Relaxed structures: Ti2Pd2GaSb

Hydrostatic pressure was applied to Ti2Pd2GaSb. The atoms and the lattice relaxed at each pressure.

Ti2Pd2GaSb (Ama2), relaxed in r2SCAN (VASP):
{"group": "Ama2", "cell": {"a": 8.567, "b": 8.594, "c": 12.111}, "sites": [["Ga", "4a", 0, 0, 0.0064], ["Ga", "4b", 0.25, 0.2476, 0.2555], ["Pd", "4b", 0.25, 0.0028, 0.1283], ["Pd", "4b", 0.25, 0.4955, 0.1334], ["Pd", "8c", 0.0036, 0.2551, 0.3808], ["Sb", "4a", 0, 0, 0.5047], ["Sb", "4b", 0.25, 0.2511, 0.7554], ["Ti", "4a", 0, 0, 0.2503], ["Ti", "4a", 0, 0, 0.7612], ["Ti", "4b", 0.25, 0.2394, 0.0119], ["Ti", "4b", 0.25, 0.2601, 0.4996]]}

Ti2Pd2GaSb (Ama2), relaxed in PBEsol (VASP):
{"group": "Ama2", "cell": {"a": 8.509, "b": 8.531, "c": 12.026}, "sites": [["Ga", "4a", 0, 0, 0.0063], ["Ga", "4b", 0.25, 0.2481, 0.2556], ["Pd", "4b", 0.25, 0.003, 0.1284], ["Pd", "4b", 0.25, 0.4958, 0.1331], ["Pd", "8c", 0.0036, 0.2547, 0.3808], ["Sb", "4a", 0, 0, 0.5047], ["Sb", "4b", 0.25, 0.2511, 0.7555], ["Ti", "4a", 0, 0, 0.2506], ["Ti", "4a", 0, 0, 0.7608], ["Ti", "4b", 0.25, 0.2401, 0.0113], ["Ti", "4b", 0.25, 0.2596, 0.5002]]}

Ti2Pd2GaSb (Ama2), at 2.5 GPa, relaxed in r2SCAN (VASP):
{"group": "Ama2", "cell": {"a": 8.517, "b": 8.543, "c": 12.039}, "sites": [["Ga", "4a", 0, 0, 0.0064], ["Ga", "4b", 0.25, 0.2476, 0.2555], ["Pd", "4b", 0.25, 0.0028, 0.1283], ["Pd", "4b", 0.25, 0.4955, 0.1334], ["Pd", "8c", 0.0036, 0.255, 0.3808], ["Sb", "4a", 0, 0, 0.5047], ["Sb", "4b", 0.25, 0.2512, 0.7554], ["Ti", "4a", 0, 0, 0.2504], ["Ti", "4a", 0, 0, 0.7611], ["Ti", "4b", 0.25, 0.2396, 0.0116], ["Ti", "4b", 0.25, 0.2599, 0.4998]]}

Ti2Pd2GaSb (Ama2), at 2.5 GPa, relaxed in PBEsol (VASP):
{"group": "Ama2", "cell": {"a": 8.46, "b": 8.482, "c": 11.954}, "sites": [["Ga", "4a", 0, 0, 0.0064], ["Ga", "4b", 0.25, 0.248, 0.2556], ["Pd", "4b", 0.25, 0.0031, 0.1284], ["Pd", "4b", 0.25, 0.4958, 0.1332], ["Pd", "8c", 0.0037, 0.2547, 0.3808], ["Sb", "4a", 0, 0, 0.5047], ["Sb", "4b", 0.25, 0.2512, 0.7555], ["Ti", "4a", 0, 0, 0.2507], ["Ti", "4a", 0, 0, 0.7607], ["Ti", "4b", 0.25, 0.2403, 0.011], ["Ti", "4b", 0.25, 0.2594, 0.5004]]}

Ti2Pd2GaSb (Ama2), at 5 GPa, relaxed in r2SCAN (VASP):
{"group": "Ama2", "cell": {"a": 8.471, "b": 8.496, "c": 11.971}, "sites": [["Ga", "4a", 0, 0, 0.0065], ["Ga", "4b", 0.25, 0.2476, 0.2556], ["Pd", "4b", 0.25, 0.0029, 0.1283], ["Pd", "4b", 0.25, 0.4955, 0.1334], ["Pd", "8c", 0.0037, 0.255, 0.3808], ["Sb", "4a", 0, 0, 0.5046], ["Sb", "4b", 0.25, 0.2513, 0.7554], ["Ti", "4a", 0, 0, 0.2505], ["Ti", "4a", 0, 0, 0.761], ["Ti", "4b", 0.25, 0.2398, 0.0114], ["Ti", "4b", 0.25, 0.2598, 0.5001]]}

Ti2Pd2GaSb (Ama2), at 5 GPa, relaxed in PBEsol (VASP):
{"group": "Ama2", "cell": {"a": 8.414, "b": 8.436, "c": 11.889}, "sites": [["Ga", "4a", 0, 0, 0.0064], ["Ga", "4b", 0.25, 0.2479, 0.2556], ["Pd", "4b", 0.25, 0.0031, 0.1284], ["Pd", "4b", 0.25, 0.4957, 0.1331], ["Pd", "8c", 0.0037, 0.2547, 0.3808], ["Sb", "4a", 0, 0, 0.5047], ["Sb", "4b", 0.25, 0.2513, 0.7555], ["Ti", "4a", 0, 0, 0.2508], ["Ti", "4a", 0, 0, 0.7606], ["Ti", "4b", 0.25, 0.2404, 0.0108], ["Ti", "4b", 0.25, 0.2592, 0.5006]]}

Ti2Pd2GaSb (Ama2), at 10 GPa, relaxed in r2SCAN (VASP):
{"group": "Ama2", "cell": {"a": 8.389, "b": 8.412, "c": 11.852}, "sites": [["Ga", "4a", 0, 0, 0.0065], ["Ga", "4b", 0.25, 0.2477, 0.2556], ["Pd", "4b", 0.25, 0.0031, 0.1283], ["Pd", "4b", 0.25, 0.4955, 0.1333], ["Pd", "8c", 0.0038, 0.2549, 0.3808], ["Sb", "4a", 0, 0, 0.5046], ["Sb", "4b", 0.25, 0.2514, 0.7555], ["Ti", "4a", 0, 0, 0.2507], ["Ti", "4a", 0, 0, 0.7608], ["Ti", "4b", 0.25, 0.2401, 0.011], ["Ti", "4b", 0.25, 0.2595, 0.5005]]}

Ti2Pd2GaSb (Ama2), at 10 GPa, relaxed in PBEsol (VASP):
{"group": "Ama2", "cell": {"a": 8.333, "b": 8.354, "c": 11.772}, "sites": [["Ga", "4a", 0, 0, 0.0065], ["Ga", "4b", 0.25, 0.2476, 0.2556], ["Pd", "4b", 0.25, 0.0032, 0.1284], ["Pd", "4b", 0.25, 0.4955, 0.1332], ["Pd", "8c", 0.0039, 0.2547, 0.3808], ["Sb", "4a", 0, 0, 0.5046], ["Sb", "4b", 0.25, 0.2514, 0.7555], ["Ti", "4a", 0, 0, 0.251], ["Ti", "4a", 0, 0, 0.7604], ["Ti", "4b", 0.25, 0.2408, 0.0105], ["Ti", "4b", 0.25, 0.2589, 0.501]]}
